Crystal record: TiCrAu10 (Pmma)

This crystal was built from CrAu5 (Cmmm) by making a 2 + 2 superlattice of Cr and Ti (100) planes.

The geometry is from r2SCAN (VASP, 450 eV cutoff) under symmetry constraints. Values from PBEsol (VASP) and the machine-learned potential PET-OMat-S follow a separate relaxation.

Computing times, on virtual CPUs of a shared Intel Xeon server
Method | k-points | One run
r2SCAN (VASP) | 8×4×3 | 19 min on 16 CPUs
PBEsol (VASP) | 8×4×3 | 9.2 min on 16 CPUs
PET-OMat-S | n/a | under 1 s on 1 CPU
One run is the wall time to compute the 24-atom cell from scratch, at fixed geometry with those k-points, plus any analysis of its bands, orbitals and charges, which differs between methods.

r2SCAN tends to overstate a metal's moments. The spins were started parallel, and another order may lie lower.

The crystal is orthorhombic (Pmma). Its primitive cell in extended XYZ format, in Å:
24
Lattice="0 4.0064 0 0 0 8.3932 12.3414 0 0" pbc="T T T"
Ti 0 0 0.01
Ti 6.171 0 2.089
Cr 0 0 4.196
Cr 6.171 0 6.295
Au 6.171 2.003 0.019
Au 0 2.003 2.079
Au 6.171 2.003 4.163
Au 0 2.003 6.329
Au 4.164 0 0.002
Au 10.334 0 2.097
Au 4.159 0 4.189
Au 10.329 0 6.303
Au 8.178 0 0.002
Au 2.007 0 2.097
Au 8.183 0 4.189
Au 2.012 0 6.303
Au 2 2.003 0.005
Au 8.171 2.003 2.094
Au 2.017 2.003 4.202
Au 8.187 2.003 6.29
Au 10.341 2.003 0.005
Au 4.17 2.003 2.094
Au 10.325 2.003 4.202
Au 4.154 2.003 6.29

Property | Method and value
Formation energy (eV/atom) | r2SCAN gives −0.122, PBEsol gives −0.071, PET-OMat-S gives −0.097
Spin moment per atom (μB) | r2SCAN gives 0.43, PBEsol gives 0.36
Volume per atom (Å³) | r2SCAN gives 17.29, PBEsol gives 16.68, PET-OMat-S gives 17.55
Bulk modulus (GPa) | PET-OMat-S gives 125

It has no band gap in r2SCAN, and the states at the Fermi level are mainly Ti d and Au d.

At 0 K, PET-OMat-S finds no imaginary vibration in a supercell of 48 atoms.